Relaxed structures: TiPt3

In TiPt3, one Pt atom in 24 (site 2 of 2) was replaced by Li or Si. All runs used one cell of 32 atoms, in which the atoms and the lattice relaxed.

TiPt3 (P63/mmc), relaxed in r2SCAN-L (VASP):
{"group": "P6_3/mmc", "cell": {"a": 5.589, "c": 9.099}, "sites": [["Pt", "6g", 0, 0.5, 0], ["Pt", "6h", 0.1664, 0.3328, 0.75], ["Ti", "2a", 0, 0, 0], ["Ti", "2c", "1/3", "2/3", 0.25]]}

Li substituting for Pt (site 2 of 2) in TiPt3 (P63/mmc), 1 in 24, relaxed in r2SCAN (our DFT code) (doubtful: the cell, or its vacuum, may be too small for this result):
{"group": "Amm2", "cell": {"a": 18.077, "b": 5.548, "c": 9.567}, "sites": [["Li", "2b", 0.5, 0, 0.1794], ["Pt", "2a", 0, 0, 0.1666], ["Pt", "4c", 0.1258, 0, 0.5], ["Pt", "4c", 0.2509, 0, 0.8349], ["Pt", "4c", 0.3764, 0, 0.4973], ["Pt", "4d", 0, 0.2497, 0.4169], ["Pt", "4e", 0.5, 0.2499, 0.9225], ["Pt", "8f", 0.1254, 0.2497, 0.25], ["Pt", "8f", 0.2511, 0.2494, 0.5843], ["Pt", "8f", 0.3789, 0.2484, 0.2446], ["Ti", "2a", 0, 0, 0.667], ["Ti", "2b", 0.5, 0, 0.6722], ["Ti", "4c", 0.125, 0, 0.0002], ["Ti", "4c", 0.251, 0, 0.3336], ["Ti", "4c", 0.3733, 0, 0.9942]]}

Li substituting for Pt (site 2 of 2) in TiPt3 (P63/mmc), 1 in 24, relaxed in PBEsol (our DFT code) (doubtful: the cell, or its vacuum, may be too small for this result):
{"group": "Amm2", "cell": {"a": 17.974, "b": 5.517, "c": 9.517}, "sites": [["Li", "2b", 0.5, 0, 0.1778], ["Pt", "2a", 0, 0, 0.1668], ["Pt", "4c", 0.1257, 0, 0.5], ["Pt", "4c", 0.2509, 0, 0.8346], ["Pt", "4c", 0.3767, 0, 0.4983], ["Pt", "4d", 0, 0.2496, 0.4168], ["Pt", "4e", 0.5, 0.2496, 0.4213], ["Pt", "8f", 0.1254, 0.2497, 0.25], ["Pt", "8f", 0.251, 0.2492, 0.5841], ["Pt", "8f", 0.3784, 0.2483, 0.2457], ["Ti", "2a", 0, 0, 0.667], ["Ti", "2b", 0.5, 0, 0.6718], ["Ti", "4c", 0.125, 0, 0.0002], ["Ti", "4c", 0.251, 0, 0.3333], ["Ti", "4c", 0.3735, 0, 0.9945]]}

Li substituting for Pt (site 2 of 2) in TiPt3 (P63/mmc), 1 in 24, relaxed in HSE06 (our DFT code) (doubtful: the cell, or its vacuum, may be too small for this result):
{"group": "Amm2", "cell": {"a": 18.005, "b": 5.535, "c": 9.538}, "sites": [["Li", "2b", 0.5, 0, 0.1799], ["Pt", "2a", 0, 0, 0.1667], ["Pt", "4c", 0.1258, 0, 0.5002], ["Pt", "4c", 0.2512, 0, 0.8344], ["Pt", "4c", 0.3761, 0, 0.4966], ["Pt", "4d", 0, 0.2497, 0.417], ["Pt", "4e", 0.5, 0.2497, 0.9232], ["Pt", "8f", 0.1255, 0.2496, 0.2503], ["Pt", "8f", 0.251, 0.2495, 0.5841], ["Pt", "8f", 0.3791, 0.2485, 0.2437], ["Ti", "2a", 0, 0, 0.6674], ["Ti", "2b", 0.5, 0, 0.6745], ["Ti", "4c", 0.1248, 0, 0.0003], ["Ti", "4c", 0.2508, 0, 0.334], ["Ti", "4c", 0.3731, 0, 0.9936]]}

Si substituting for Pt (site 2 of 2) in TiPt3 (P63/mmc), 1 in 24, relaxed in r2SCAN (our DFT code) (doubtful: the cell, or its vacuum, may be too small for this result):
{"group": "Amm2", "cell": {"a": 18.065, "b": 5.536, "c": 9.632}, "sites": [["Pt", "2b", 0.5, 0, 0.8339], ["Pt", "4c", 0.1274, 0, 0.5063], ["Pt", "4c", 0.247, 0, 0.1649], ["Pt", "4c", 0.3746, 0, 0.499], ["Pt", "4d", 0, 0.244, 0.0762], ["Pt", "4e", 0.5, 0.2496, 0.5832], ["Pt", "8f", 0.1191, 0.2484, 0.7584], ["Pt", "8f", 0.2493, 0.2497, 0.9147], ["Pt", "8f", 0.3745, 0.2497, 0.2487], ["Si", "2a", 0, 0, 0.7956], ["Ti", "2a", 0, 0, 0.3469], ["Ti", "2b", 0.5, 0, 0.3325], ["Ti", "4c", 0.1265, 0, 0.0057], ["Ti", "4c", 0.2509, 0, 0.6673], ["Ti", "4c", 0.375, 0, 0.9994]]}

Si substituting for Pt (site 2 of 2) in TiPt3 (P63/mmc), 1 in 24, relaxed in PBEsol (our DFT code) (doubtful: the cell, or its vacuum, may be too small for this result):
{"group": "Amm2", "cell": {"a": 17.968, "b": 5.51, "c": 9.569}, "sites": [["Pt", "2b", 0.5, 0, 0.8335], ["Pt", "4c", 0.1267, 0, 0.505], ["Pt", "4c", 0.2474, 0, 0.1653], ["Pt", "4c", 0.3746, 0, 0.4992], ["Pt", "4d", 0, 0.2442, 0.0769], ["Pt", "4e", 0.5, 0.2495, 0.5831], ["Pt", "8f", 0.12, 0.2485, 0.7573], ["Pt", "8f", 0.2493, 0.25, 0.4151], ["Pt", "8f", 0.3745, 0.2498, 0.249], ["Si", "2a", 0, 0, 0.8013], ["Ti", "2a", 0, 0, 0.3442], ["Ti", "2b", 0.5, 0, 0.3325], ["Ti", "4c", 0.1266, 0, 0.0054], ["Ti", "4c", 0.2506, 0, 0.6671], ["Ti", "4c", 0.3751, 0, 0.9995]]}

Si substituting for Pt (site 2 of 2) in TiPt3 (P63/mmc), 1 in 24, relaxed in r2SCAN-L (VASP) (doubtful: the cell, or its vacuum, may be too small for this result):
{"group": "Amm2", "cell": {"a": 18.185, "b": 5.572, "c": 9.701}, "sites": [["Pt", "2b", 0.5, 0, 0.8343], ["Pt", "4c", 0.1277, 0, 0.507], ["Pt", "4c", 0.2467, 0, 0.1645], ["Pt", "4c", 0.3746, 0, 0.4987], ["Pt", "4d", 0, 0.2436, 0.0756], ["Pt", "4e", 0.5, 0.2498, 0.083], ["Pt", "8f", 0.1189, 0.2483, 0.759], ["Pt", "8f", 0.2493, 0.2491, 0.9148], ["Pt", "8f", 0.3744, 0.2495, 0.2484], ["Si", "2a", 0, 0, 0.795], ["Ti", "2a", 0, 0, 0.3469], ["Ti", "2b", 0.5, 0, 0.3327], ["Ti", "4c", 0.1266, 0, 0.0058], ["Ti", "4c", 0.2511, 0, 0.6674], ["Ti", "4c", 0.375, 0, 0.9992]]}

Si substituting for Pt (site 2 of 2) in TiPt3 (P63/mmc), 1 in 24, relaxed in HSE06 (our DFT code) (doubtful: the cell, or its vacuum, may be too small for this result):
{"group": "Amm2", "cell": {"a": 17.989, "b": 5.521, "c": 9.613}, "sites": [["Pt", "2b", 0.5, 0, 0.8335], ["Pt", "4c", 0.1281, 0, 0.5074], ["Pt", "4c", 0.2467, 0, 0.165], ["Pt", "4c", 0.3747, 0, 0.4983], ["Pt", "4d", 0, 0.244, 0.076], ["Pt", "4e", 0.5, 0.2496, 0.5829], ["Pt", "8f", 0.1189, 0.2486, 0.7589], ["Pt", "8f", 0.2493, 0.2497, 0.9146], ["Pt", "8f", 0.3744, 0.2497, 0.248], ["Si", "2a", 0, 0, 0.7949], ["Ti", "2a", 0, 0, 0.3489], ["Ti", "2b", 0.5, 0, 0.3323], ["Ti", "4c", 0.1265, 0, 0.0058], ["Ti", "4c", 0.2512, 0, 0.6678], ["Ti", "4c", 0.3751, 0, 0.999]]}
